Relaxed structures: Zr3NiLiCuAl3

Hydrostatic pressure was applied to Zr3NiLiCuAl3. The atoms and the lattice relaxed at each pressure.

Zr3NiLiCuAl3 (P-62c), relaxed in vdW-DF2 (VASP):
{"group": "P-62c", "cell": {"a": 6.655, "c": 8.188}, "sites": [["Al", "6h", 0.0002, 0.241, 0.25], ["Cu", "2c", "1/3", "2/3", 0.25], ["Li", "2d", "1/3", "2/3", 0.75], ["Ni", "2a", 0, 0, 0], ["Zr", "6g", 0, 0.5955, 0]]}

Zr3NiLiCuAl3 (P-62c), at 3 GPa, relaxed in r2SCAN (VASP):
{"group": "P-62c", "cell": {"a": 6.488, "c": 7.974}, "sites": [["Al", "6h", 0.0046, 0.2419, 0.25], ["Cu", "2c", "1/3", "2/3", 0.25], ["Li", "2d", "1/3", "2/3", 0.75], ["Ni", "2a", 0, 0, 0], ["Zr", "6g", 0, 0.5949, 0]]}

Zr3NiLiCuAl3 (P-62c), at 3 GPa, relaxed in PBEsol (GPAW):
{"group": "P-62c", "cell": {"a": 6.466, "c": 7.882}, "sites": [["Al", "6h", 0.0035, 0.2431, 0.25], ["Cu", "2c", "1/3", "2/3", 0.25], ["Li", "2d", "1/3", "2/3", 0.75], ["Ni", "2a", 0, 0, 0], ["Zr", "6g", 0, 0.5938, 0]]}

Zr3NiLiCuAl3 (P-62c), at 3 GPa, relaxed in vdW-DF2 (VASP):
{"group": "P-62c", "cell": {"a": 6.596, "c": 8.095}, "sites": [["Al", "6h", 0.0006, 0.2413, 0.75], ["Cu", "2c", "1/3", "2/3", 0.25], ["Li", "2d", "1/3", "2/3", 0.75], ["Ni", "2a", 0, 0, 0], ["Zr", "6g", 0, 0.5934, 0]]}

Zr3NiLiCuAl3 (P-62c), at 6 GPa, relaxed in r2SCAN (VASP):
{"group": "P-62c", "cell": {"a": 6.443, "c": 7.905}, "sites": [["Al", "6h", 0.004, 0.2417, 0.25], ["Cu", "2c", "1/3", "2/3", 0.25], ["Li", "2d", "1/3", "2/3", 0.75], ["Ni", "2a", 0, 0, 0], ["Zr", "6g", 0, 0.5936, 0]]}

Zr3NiLiCuAl3 (P-62c), at 6 GPa, relaxed in PBEsol (GPAW):
{"group": "P-62c", "cell": {"a": 6.421, "c": 7.816}, "sites": [["Al", "6h", 0.0029, 0.243, 0.25], ["Cu", "2c", "1/3", "2/3", 0.25], ["Li", "2d", "1/3", "2/3", 0.75], ["Ni", "2a", 0, 0, 0], ["Zr", "6g", 0, 0.5925, 0]]}

Zr3NiLiCuAl3 (P-62c), at 6 GPa, relaxed in vdW-DF2 (VASP):
{"group": "P-62c", "cell": {"a": 6.543, "c": 8.015}, "sites": [["Al", "6h", 0.0011, 0.2417, 0.75], ["Cu", "2c", "1/3", "2/3", 0.25], ["Li", "2d", "1/3", "2/3", 0.75], ["Ni", "2a", 0, 0, 0], ["Zr", "6g", 0, 0.5919, 0]]}

Zr3NiLiCuAl3 (P-62c), at 12 GPa, relaxed in r2SCAN (VASP):
{"group": "P-62c", "cell": {"a": 6.364, "c": 7.786}, "sites": [["Al", "6h", 0.0028, 0.2415, 0.25], ["Cu", "2c", "1/3", "2/3", 0.25], ["Li", "2d", "1/3", "2/3", 0.75], ["Ni", "2a", 0, 0, 0], ["Zr", "6g", 0, 0.5914, 0]]}

Zr3NiLiCuAl3 (P-62c), at 12 GPa, relaxed in PBEsol (GPAW):
{"group": "P-62c", "cell": {"a": 6.342, "c": 7.702}, "sites": [["Al", "6h", 0.0017, 0.2427, 0.25], ["Cu", "2c", "1/3", "2/3", 0.25], ["Li", "2d", "1/3", "2/3", 0.75], ["Ni", "2a", 0, 0, 0], ["Zr", "6g", 0, 0.5906, 0]]}

Zr3NiLiCuAl3 (P-62c), at 12 GPa, relaxed in vdW-DF2 (VASP):
{"group": "P-62c", "cell": {"a": 6.453, "c": 7.881}, "sites": [["Al", "6h", 0.002, 0.2424, 0.75], ["Cu", "2c", "1/3", "2/3", 0.25], ["Li", "2d", "1/3", "2/3", 0.75], ["Ni", "2a", 0, 0, 0], ["Zr", "6g", 0, 0.5897, 0]]}
